Relaxed structures: Nb2Au

In Nb2Au, a fraction x of the Nb atoms was replaced by Ta. Every composition used one cell of 6 atoms with 4 of these sites, and the atoms and the lattice relaxed.

Nb2Au (I4/mcm), relaxed in PBEsol (GPAW):
{"group": "I4/mcm", "cell": {"a": 6.443, "c": 5.201}, "sites": [["Au", "4a", 0, 0, 0.25], ["Nb", "8h", 0.1454, 0.3546, 0.5]]}

TaNbAu (Ima2), relaxed in PBEsol (GPAW):
{"group": "Ima2", "cell": {"a": 5.159, "b": 6.469, "c": 6.466}, "sites": [["Au", "4a", 0, 0, 0.2497], ["Nb", "4b", 0.25, 0.1469, 0.6026], ["Ta", "4b", 0.25, 0.6483, 0.3976]]}

Ta3NbAu2 (Fmm2), relaxed in PBEsol (GPAW):
{"group": "Fmm2", "cell": {"a": 5.143, "b": 9.158, "c": 9.159}, "sites": [["Au", "8b", 0.25, 0.25, 0.2501], ["Nb", "4a", 0, 0, 0.1462], ["Ta", "4a", 0, 0, 0.8532], ["Ta", "8c", 0, 0.1498, 0.5002]]}

Ta2Au (I4/mcm), relaxed in r2SCAN (VASP):
{"group": "I4/mcm", "cell": {"a": 6.515, "c": 5.139}, "sites": [["Au", "4a", 0, 0, 0.25], ["Ta", "8h", 0.1488, 0.3512, 0.5]]}

Ta2Au (I4/mcm), relaxed in PBEsol (GPAW):
{"group": "I4/mcm", "cell": {"a": 6.484, "c": 5.126}, "sites": [["Au", "4a", 0, 0, 0.25], ["Ta", "8h", 0.1488, 0.3512, 0.5]]}
